Relaxed structures: Mg2In7

Films of Mg2In7 were cut with (0001), (10-10) or (10-11) faces. Each has the bulk's composition, and bare surfaces. Indices refer to the conventional cell of the ordered crystal (P-31m). On the hexagonal axes of the simpler crystal in which Mg and In aren't told apart, (0001) is of the type {0001} and (10-10) is of the type {11-20}. The in-plane lattice was held at the bulk's, and all atoms relaxed.

Mg2In7 (P-31m), relaxed in PBEsol:
{"group": "P-31m", "cell": {"a": 5.899, "c": 7.313}, "sites": [["In", "1a", 0, 0, 0], ["In", "6k", 0, 0.3356, 0.3323], ["Mg", "2c", "1/3", "2/3", 0]]}

The (0001) surface of Mg2In7 (P-31m), 14.4 Å film, relaxed in r2SCAN:
18
Lattice="5.9683 0 0 -2.9842 5.1687 0 0 0 24.9757" pbc="T T F"
In 1.999 0 6.314
In -0.999 1.731 6.314
In 1.985 3.438 6.314
In 0 0 8.874
Mg 2.984 1.723 8.868
Mg 0 3.446 8.868
In 3.948 0 11.265
In 1.01 1.749 11.265
In -1.974 3.419 11.265
In 2.02 0 13.711
In -1.01 1.749 13.711
In 1.974 3.419 13.711
In 0 0 16.102
Mg 2.984 1.723 16.107
Mg 0 3.446 16.107
In 3.97 0 18.662
In 0.999 1.731 18.662
In -1.985 3.438 18.662

The (0001) surface of Mg2In7 (P-31m), 14.4 Å film, relaxed in PBEsol:
18
Lattice="5.8988 0 0 -2.9494 5.1085 0 0 0 24.9757" pbc="T T F"
In 1.977 0 6.303
In -0.988 1.712 6.303
In 1.961 3.396 6.303
In 0 0 8.862
Mg 2.949 1.703 8.857
Mg 0 3.406 8.857
In 3.903 0 11.267
In 0.998 1.728 11.267
In -1.952 3.38 11.267
In 1.996 0 13.709
In -0.998 1.728 13.709
In 1.952 3.38 13.709
In 0 0 16.114
Mg 2.949 1.703 16.118
Mg 0 3.406 16.118
In 3.922 0 18.673
In 0.988 1.712 18.673
In -1.961 3.396 18.673

The (10-10) surface of Mg2In7 (P-31m), 10.3 Å film, relaxed in r2SCAN:
18
Lattice="5.9683 0 0 0 7.2899 0 0 0 21.6194" pbc="T T F"
In 1.949 2.449 6.551
In 4.019 4.84 6.551
Mg 0 0 6.874
In 2.984 0 8.246
In 4.957 2.425 8.236
In 1.011 4.865 8.236
In 1.938 2.399 9.971
In 4.03 4.891 9.971
Mg 0 0 10.057
Mg 2.984 0 11.563
In 4.923 2.399 11.648
In 1.046 4.891 11.648
In 0 0 13.373
In 1.973 2.425 13.383
In 3.996 4.865 13.383
Mg 2.984 0 14.745
In 4.934 2.449 15.069
In 1.035 4.84 15.069

The (10-10) surface of Mg2In7 (P-31m), 10.3 Å film, relaxed in PBEsol:
18
Lattice="5.8988 0 0 0 7.3137 0 0 0 21.6194" pbc="T T F"
In 1.934 2.445 6.63
In 3.964 4.868 6.63
Mg 0 0 6.855
In 2.949 0 8.275
In 4.893 2.428 8.255
In 1.006 4.886 8.255
Mg 0 0 10.047
In 1.918 2.403 9.981
In 3.981 4.911 9.981
Mg 2.949 0 11.572
In 4.867 2.403 11.638
In 1.032 4.911 11.638
In 0 0 13.344
In 1.943 2.428 13.364
In 3.956 4.886 13.364
Mg 2.949 0 14.764
In 4.884 2.445 14.989
In 1.015 4.868 14.989

The (10-11) surface of Mg2In7 (P-31m), 8.4 Å film, relaxed in r2SCAN:
18
Lattice="5.9683 0 0 -2.9842 8.937 0 0 0 19.9825" pbc="T T F"
In 2.984 2.617 7.051
Mg 0.006 2.642 7.338
In -1.49 8.663 7.252
In 1.509 8.7 7.262
In -1.484 5.524 7.379
In 1.481 5.572 7.4
In 1.497 1.675 9.897
In 4.476 1.691 9.908
Mg 2.984 4.478 9.923
Mg 0 4.587 10.059
In -1.492 7.373 10.074
In 1.488 7.389 10.085
In 1.503 3.493 12.583
In 4.468 3.54 12.603
Mg 2.979 6.423 12.644
In 1.475 0.364 12.72
In 4.474 0.402 12.73
In 0 6.448 12.932

The (10-11) surface of Mg2In7 (P-31m), 8.4 Å film, relaxed in PBEsol:
18
Lattice="5.8988 0 0 -2.9494 8.9206 0 0 0 19.9825" pbc="T T F"
In 2.948 2.65 7.096
Mg 0.004 2.675 7.336
In -1.472 8.67 7.275
In 1.489 8.72 7.296
In -1.47 5.553 7.386
In 1.463 5.608 7.418
In 1.481 1.647 9.889
In 4.429 1.681 9.914
Mg 2.949 4.461 9.921
Mg 0 4.587 10.061
In -1.48 7.367 10.069
In 1.468 7.401 10.094
In 1.486 3.44 12.564
In 4.419 3.495 12.597
Mg 2.945 6.373 12.647
In 1.46 0.328 12.686
In 4.421 0.378 12.708
In 0.001 6.398 12.886
